Crystal record: Cs2Cd3Zr2S8 (P-1)

Cs2Cd3Zr2S8 was built from Cs2Hg3Sn2S8 (P-1) by replacing Sn by Zr, then replacing Hg by Cd.

How was it computed?
r2SCAN: meta-GGA DFT (our DFT code), gave the structure
HSE06: hybrid DFT (our DFT code), at the r2SCAN geometry
PBEsol: plane-wave DFT (our DFT code), relaxed for itself

Computing times, on virtual CPUs of a shared Intel Xeon server
Method | k-points | One run
r2SCAN (our DFT code) | 4×4×3 | 7 min on 2 CPUs
PBEsol (our DFT code) | 4×4×3 | 2.3 min on 2 CPUs
MGGAC (VASP) | 4×4×3 | not given
r2SCAN+rVV10 (our DFT code) | 4×4×3 | 92 s on 2 CPUs
HSE06 (our DFT code) | 2×2×2 | 3.4 min on 1 CPU
DD-PBE0 (VASP) | 2×2×2 | not given
One run is the wall time to compute the 15-atom cell from scratch, at fixed geometry with those k-points, plus any analysis of its bands, orbitals and charges, which differs between methods. One run of DD-PBE0 (VASP) leaves out the run for its permittivity.

The formation energy's elemental references include the S8 molecule.

What does the calculation predict?
Property | Method and value
Band gap (eV) | r2SCAN gives 2.81, HSE06 gives 3.41, PBEsol gives 2.39
Formation energy (eV/atom) | r2SCAN gives −1.298, PBEsol gives −1.078
Volume per atom (Å³) | r2SCAN gives 29.92, PBEsol gives 28.31
Bulk modulus (GPa) | PBEsol gives 17

In r2SCAN the gap is indirect; the valence edge is mainly S p.

What is known of its stability?
At 0 K, r2SCAN finds a vibration that is very soft or unstable.

Where are the atoms?
The crystal is triclinic (P-1). Its primitive cell in fractional coordinates:
a, b, c = 6.905, 8.485, 8.487 Å; α, β, γ = 103.8°, 91.24°, 110.67°
S 0.0101 0.7084 0.983
S 0.9899 0.2916 0.017
S 0.1949 0.6717 0.4108
S 0.8051 0.3283 0.5892
S 0.2149 0.1161 0.3622
S 0.7851 0.8839 0.6378
S 0.393 0.1222 0.8606
S 0.607 0.8778 0.1394
Zr 0.2624 0.8455 0.2195
Zr 0.7376 0.1545 0.7805
Cs 0.3678 0.5226 0.7452
Cs 0.6322 0.4774 0.2548
Cd 0 0 0
Cd 0.1761 0.9406 0.599
Cd 0.8239 0.0594 0.401